Relaxed structures: ZrTiS2

Films of ZrTiS2 with (110) faces were cut to different thicknesses. Each has the bulk's composition, and bare surfaces. The in-plane lattice was held at the bulk's, and all atoms relaxed.

The (110) surface of ZrTiS2 (P4mm), 4.9 Å film, relaxed in PBEsol (Quantum ESPRESSO):
8
Lattice="5.3525 0 0 0 4.9134 0 0 0 15.4574" pbc="T T F"
S 1.376 0 6.181
S 3.916 2.457 6.26
Zr 1.154 2.457 6.738
Ti 4.258 0 6.813
Ti 4.258 2.457 8.644
Zr 1.154 0 8.719
S 3.916 0 9.198
S 1.376 2.457 9.277

The (110) surface of ZrTiS2 (P4mm), 7.4 Å film, relaxed in PBEsol (Quantum ESPRESSO):
12
Lattice="5.3525 0 0 0 4.9134 0 0 0 17.9149" pbc="T T F"
S 1.368 0 6.229
S 3.861 2.457 6.363
Zr 1.053 2.457 6.666
Ti 4.317 0 6.763
Zr 1.105 0 8.957
S 3.737 0 8.957
S 1.797 2.457 8.957
Ti 4.279 2.457 8.957
Ti 4.317 0 11.152
Zr 1.053 2.457 11.249
S 3.861 2.457 11.552
S 1.368 0 11.685

The (110) surface of ZrTiS2 (P4mm), 9.8 Å film, relaxed in PBEsol (Quantum ESPRESSO):
16
Lattice="5.3525 0 0 0 4.9134 0 0 0 20.3723" pbc="T T F"
S 1.355 0 6.097
S 3.877 2.457 6.333
Zr 1.114 2.457 6.62
Ti 4.32 0 6.765
Zr 1.068 0 8.721
Ti 4.351 2.457 8.802
S 3.833 0 9.072
S 1.49 2.457 9.054
S 1.49 0 11.318
S 3.833 2.457 11.3
Ti 4.351 0 11.57
Zr 1.068 2.457 11.652
Ti 4.32 2.457 13.608
Zr 1.114 0 13.752
S 3.877 0 14.04
S 1.355 2.457 14.276
